WTi2S6 (P-6m2)

This crystal was built from WMo2S6 (P-6m2) by replacing Mo by Ti.

The geometry is from r2SCAN+D3(BJ) (VASP, 450 eV cutoff) under symmetry constraints. Values from BEEF-vdW (VASP) follow a separate relaxation.

Computing times, on virtual CPUs of a shared Intel Xeon server
Method | k-points | One run
r2SCAN+D3(BJ) (VASP) | 12×12×2 | 6.6 min on 1 CPU
BEEF-vdW (VASP) | 12×12×2 | 4 min on 1 CPU
r2SCAN (VASP) | 12×12×2 | 17 min on 1 CPU
One run is the wall time to compute the 9-atom cell from scratch, at fixed geometry with those k-points, plus any analysis of its bands, orbitals and charges, which differs between methods.

A machine-learned potential finds that this structure, once disturbed, distorts and gains at least 9 meV per atom. The formation energy's elemental references include the S8 molecule. BEEF-vdW is a GGA with nonlocal correlation for dispersion forces, fitted with surface chemistry in mind. The density of states is a broadened average over interpolated bands, and can be 20% or more from the value at the Fermi level itself.

data_WTi2S6
_symmetry_space_group_name_H-M 'P-6m2'
_symmetry_Int_Tables_number 187
_cell_length_a 3.267
_cell_length_b 3.267
_cell_length_c 18.63
_cell_angle_alpha 90
_cell_angle_beta 90
_cell_angle_gamma 120
loop_
_atom_site_label
_atom_site_fract_x
_atom_site_fract_y
_atom_site_fract_z
S1 0.6667 0.3333 0.2449
S2 0.6667 0.3333 0.407
S3 0 0 0.0819
Ti1 0 0 0.3262
W1 0.6667 0.3333 0

Property | r2SCAN+D3(BJ) | BEEF-vdW
Formation energy (eV/atom) | −1.243 | −1.067
Volume per atom (Å³) | 19.13 | 20.68
Density of states at E_F (states/eV per atom) | 0.28 | 0.36

It has no band gap in r2SCAN+D3(BJ), and the states at the Fermi level are mainly Ti d. Local-orbital LDA in the program SIESTA disagrees on the volume per atom, giving 17.65 Å³.